Crystal record: Ti6CoAs4 (C2/m)

The starting structure is that of Ti7P4 (C2/m), with the Ti on one of its sites replaced by Co, and P replaced by As.

VASP relaxed the atoms and the lattice in PBE, with PBE PAW potentials (Ti_pv, Co, As), a 520 eV cutoff, Gaussian smearing of 0.1 eV and 8×8×2 k-points along the computed cell's own vectors. The spins are collinear and spin–orbit coupling is left out, so no moment has an orbital part. An atom's moment is the part within a sphere round it, so the atoms' moments needn't add up to the cell's.

Computing times, on virtual CPUs of a shared server
Method | k-points | Work | Runs | Total CPU time
PBE (VASP) | 8×8×2 | 1 cell of 22 atoms, relaxed | 4 | 6.1 h
A total includes any relaxation, mostly from another method's geometry, and further runs for band edges, spin states, other properties or references, whose cells and meshes can differ.

The PBE formation energy is against the pure elements, each relaxed by the same method, and has no fitted corrections. In a test on known compounds, such values lay typically 0.05 eV per atom from measured enthalpies, and over 0.18 in one case of ten. It doesn't show whether the crystal is stable against other compounds.

The crystal is monoclinic (C2/m). Its 22-atom cell in fractional coordinates:
a, b, c = 3.56, 7.423, 13.785 Å; α, β, γ = 102.56°, 90°, 103.87°
Ti 0 0 0.5
Ti 0.5 0 0
Ti 0.4246 0.8492 0.3196
Ti 0.5754 0.1508 0.6804
Ti 0.2161 0.4322 0.2826
Ti 0.7839 0.5678 0.7174
Ti 0.3391 0.6782 0.532
Ti 0.6609 0.3218 0.468
Ti 0.0014 0.0028 0.1591
Ti 0.9986 0.9972 0.8409
Ti 0.1776 0.3551 0.031
Ti 0.8224 0.6449 0.969
Co 0.1948 0.3897 0.8122
Co 0.8052 0.6103 0.1878
As 0.178 0.3559 0.6091
As 0.822 0.6441 0.3909
As 0.3675 0.735 0.1125
As 0.6325 0.265 0.8875
As 0.3639 0.7278 0.8452
As 0.6361 0.2722 0.1548
As 0.0637 0.1275 0.3448
As 0.9363 0.8725 0.6552

Spin moments in μB, in the same order of atoms:
PBE: 0.00 0.00 0.00 0.00 0.00 0.00 0.00 0.00 0.00 0.00 0.00 0.00 0.00 0.00 0.00 0.00 0.00 0.00 0.00 0.00 0.00 0.00

Net spin moment of the 22-atom cell: PBE gives 0.00 μB
Formation energy: PBE gives −0.855 eV/atom
Volume: PBE gives 15.67 Å³ per atom

In PBE the state given has no atom with a moment of 0.1 μB or more, and no gap or one of under 0.1 eV. Its spins started with sizes of 2.5 μB on Co. The crystal was first relaxed from a start with parallel spins, and one other pattern of signs was then tried at that geometry. That ended with much the same moments as the first. An order that wasn't tried may lie lower. The relaxation kept the symmetry of the atoms and their starting spins. Any distortions of under 0.02 Å were then averaged out.